Orthorhombic TaW4 from first principles

This crystal was built from TaMo4 (Fmmm; itself made from Mo by substitution) by replacing Mo by W.

Structure relaxed by PBE in the program Quantum ESPRESSO. Relaxed separately: the machine-learned potential PET-OMat-S.

Computing times, on virtual CPUs of a shared server
Method | k-points | One run
PBE (Quantum ESPRESSO) | 15×15×15 | 3.1 min on 16 CPUs
TPSS (VASP) | 15×15×15 | not given
PET-OMat-S | n/a | under 1 s on 1 CPU
One run is the wall time to compute the 5-atom cell from scratch, at fixed geometry with those k-points, plus any analysis of its bands, orbitals and charges, which differs between methods.

The density of states is a broadened average over interpolated bands, and can be 20% or more from the value at the Fermi level itself.

The crystal is orthorhombic (Fmmm). Its primitive cell in JSON:
{"lattice_angstrom": [[1.5999, 2.2698, 0.0], [-1.5999, 2.2698, 0.0], [1.5999, 0.0, 11.3271]], "species": ["W", "W", "W", "W", "Ta"], "fractional": [[0.3976, 0.6024, 0.2047], [0.7992, 0.2008, 0.4015], [0.2008, 0.7992, 0.5985], [0.6024, 0.3976, 0.7953], [0.0, 0.0, 0.0]]}

Method | Formation energy (eV/atom) | Volume per atom (Å³) | Bulk modulus (GPa) | Density of states at E_F (states/eV per atom)
PBE | −0.045 | 16.45 | n/a | 0.40
PET-OMat-S | −0.045 | 16.51 | 272 | n/a

It has no band gap in PBE, and the states at the Fermi level are mainly W d.

At 0 K, PET-OMat-S finds no imaginary vibration in a supercell of 80 atoms.